Relaxed structures: WMoSe4

Biaxial strain was applied to a sheet of WMoSe4 in its plane. Positive strain is tensile. Only the atoms relaxed in the strained cells.

A sheet of WMoSe4, -2.4% biaxial strain in its plane, relaxed in PBEsol (GPAW):
6
Lattice="3.1905 0 0 0 5.5273 0 0 0 16.3623" pbc="T T F"
Se 0 0.457 6.482
Se 1.595 3.228 6.482
W 0 2.299 8.181
Mo 1.595 5.07 8.181
Se 0 0.457 9.88
Se 1.595 3.228 9.88

A sheet of WMoSe4, -1.2% biaxial strain in its plane, relaxed in PBEsol (GPAW):
6
Lattice="3.2297 0 0 0 5.5952 0 0 0 16.3623" pbc="T T F"
Se 0 0.463 6.498
Se 1.615 3.267 6.497
W 0 2.327 8.181
Mo 1.615 5.133 8.181
Se 0 0.463 9.865
Se 1.615 3.267 9.865

A sheet of WMoSe4, +1.2% biaxial strain in its plane, relaxed in PBEsol (GPAW):
6
Lattice="3.3082 0 0 0 5.7311 0 0 0 16.3623" pbc="T T F"
Se 0 0.477 6.526
Se 1.654 3.345 6.527
W 0 2.383 8.181
Mo 1.654 5.258 8.181
Se 0 0.477 9.836
Se 1.654 3.345 9.835

A sheet of WMoSe4, +2.4% biaxial strain in its plane, relaxed in PBEsol (GPAW):
6
Lattice="3.3474 0 0 0 5.7991 0 0 0 16.3623" pbc="T T F"
Se 0 0.483 6.54
Se 1.674 3.383 6.541
W 0 2.41 8.181
Mo 1.674 5.321 8.181
Se 0 0.483 9.822
Se 1.674 3.383 9.821
